Relaxed structures: Sc2PBi

One point defect at a time was put into Sc2PBi: Sc vacancy (site 1 of 2); P-on-Bi antisite; Bi interstitial. The perfect cell has 28 atoms. Its lattice was held, and the atoms relaxed.

A neutral Sc vacancy (site 1 of 2) in Sc2PBi (R3m), 28-atom cell, relaxed in r2SCAN (VASP):
{"group": "R3", "cell": {"a": 10.095, "c": 21.551}, "sites": [["Bi", "3a", 0, 0, 0.4348], ["Bi", "9b", 0.0344, 0.2224, 0.1009], ["Bi", "9b", 0.1529, 0.7257, 0.4353], ["P", "3a", 0, 0, 0.6024], ["P", "9b", 0.0462, 0.2388, 0.2729], ["P", "9b", 0.1383, 0.7138, 0.6038], ["Sc", "3a", 0, 0, 0.206], ["Sc", "9b", 0.0484, 0.2346, 0.8722], ["Sc", "9b", 0.0539, 0.239, 0.6683], ["Sc", "9b", 0.1395, 0.714, 0.0039], ["Sc", "9b", 0.1429, 0.718, 0.2012]]}

A neutral Sc vacancy (site 1 of 2) in Sc2PBi (R3m), 28-atom cell, relaxed in PBEsol (VASP):
{"group": "R3", "cell": {"a": 9.79, "c": 22.018}, "sites": [["Bi", "3a", 0, 0, 0.436], ["Bi", "9b", 0.0427, 0.2274, 0.1011], ["Bi", "9b", 0.1495, 0.7226, 0.4349], ["P", "3a", 0, 0, 0.6029], ["P", "9b", 0.047, 0.2388, 0.2715], ["P", "9b", 0.1464, 0.7124, 0.6053], ["Sc", "3a", 0, 0, 0.2063], ["Sc", "9b", 0.0475, 0.2359, 0.8728], ["Sc", "9b", 0.0526, 0.2403, 0.6666], ["Sc", "9b", 0.1394, 0.7138, 0.205], ["Sc", "9b", 0.1401, 0.7142, 0.0007]]}

A neutral P-on-Bi antisite in Sc2PBi (R3m), 28-atom cell, relaxed in r2SCAN (VASP):
{"group": "R3", "cell": {"a": 10.095, "c": 21.551}, "sites": [["Bi", "9b", 0.0354, 0.2312, 0.2451], ["Bi", "9b", 0.1445, 0.7102, 0.5785], ["P", "3a", 0, 0, 0.5752], ["P", "3a", 0, 0, 0.7431], ["P", "9b", 0.0508, 0.2394, 0.4148], ["P", "9b", 0.1349, 0.7107, 0.7483], ["Sc", "3a", 0, 0, 0.1452], ["Sc", "3a", 0, 0, 0.3475], ["Sc", "9b", 0.047, 0.2362, 0.0151], ["Sc", "9b", 0.0482, 0.2355, 0.8104], ["Sc", "9b", 0.1521, 0.7143, 0.3365], ["Sc", "9b", 0.1562, 0.7134, 0.1542]]}

A neutral P-on-Bi antisite in Sc2PBi (R3m), 28-atom cell, relaxed in PBEsol (VASP):
{"group": "R3", "cell": {"a": 9.79, "c": 22.018}, "sites": [["Bi", "9b", 0.0262, 0.2316, 0.3878], ["Bi", "9b", 0.1395, 0.7105, 0.7214], ["P", "3a", 0, 0, 0.7171], ["P", "3a", 0, 0, 0.8853], ["P", "9b", 0.0524, 0.2402, 0.557], ["P", "9b", 0.1325, 0.7088, 0.8912], ["Sc", "3a", 0, 0, 0.2859], ["Sc", "3a", 0, 0, 0.4921], ["Sc", "9b", 0.044, 0.2346, 0.1605], ["Sc", "9b", 0.0486, 0.2335, 0.9513], ["Sc", "9b", 0.1513, 0.716, 0.4833], ["Sc", "9b", 0.158, 0.7158, 0.294]]}

A neutral Bi interstitial in Sc2PBi (R3m), 28-atom cell, relaxed in r2SCAN (VASP):
{"group": "P-1", "cell": {"a": 9.25, "b": 9.25, "c": 9.25, "alpha": 66.14, "beta": 66.14, "gamma": 66.14}, "sites": [["Bi", "1e", 0.5, 0.5, 0], ["Bi", "1f", 0.5, 0, 0.5], ["Bi", "2i", 0.0255, 0.7365, 0.2311], ["Bi", "2i", 0.2399, 0.882, 0.8824], ["Bi", "2i", 0.2758, 0.3591, 0.3581], ["P", "1h", 0.5, 0.5, 0.5], ["P", "2i", 0.0733, 0.6399, 0.7839], ["P", "2i", 0.2126, 0.9299, 0.356], ["P", "2i", 0.358, 0.2129, 0.9272], ["Sc", "2i", 0.0382, 0.1769, 0.466], ["Sc", "2i", 0.0981, 0.1035, 0.1017], ["Sc", "2i", 0.1775, 0.4694, 0.042], ["Sc", "2i", 0.2555, 0.3863, 0.676], ["Sc", "2i", 0.3293, 0.7474, 0.6065], ["Sc", "2i", 0.3816, 0.6758, 0.2485], ["Sc", "2i", 0.4555, 0.0435, 0.1827]]}

A neutral Bi interstitial in Sc2PBi (R3m), 28-atom cell, relaxed in PBEsol (VASP):
{"group": "P-1", "cell": {"a": 9.264, "b": 9.264, "c": 9.264, "alpha": 63.8, "beta": 63.8, "gamma": 63.8}, "sites": [["Bi", "1e", 0.5, 0.5, 0], ["Bi", "1g", 0, 0.5, 0.5], ["Bi", "2i", 0.1209, 0.7574, 0.1182], ["Bi", "2i", 0.2359, 0.0184, 0.7411], ["Bi", "2i", 0.3637, 0.2649, 0.3677], ["P", "1h", 0.5, 0.5, 0.5], ["P", "2i", 0.0715, 0.6422, 0.7859], ["P", "2i", 0.2136, 0.927, 0.3573], ["P", "2i", 0.3552, 0.2132, 0.928], ["Sc", "2i", 0.0432, 0.1772, 0.4683], ["Sc", "2i", 0.1003, 0.1004, 0.1036], ["Sc", "2i", 0.1823, 0.4574, 0.0408], ["Sc", "2i", 0.248, 0.3837, 0.6757], ["Sc", "2i", 0.3217, 0.7461, 0.6103], ["Sc", "2i", 0.394, 0.6711, 0.2517], ["Sc", "2i", 0.4635, 0.0385, 0.1764]]}
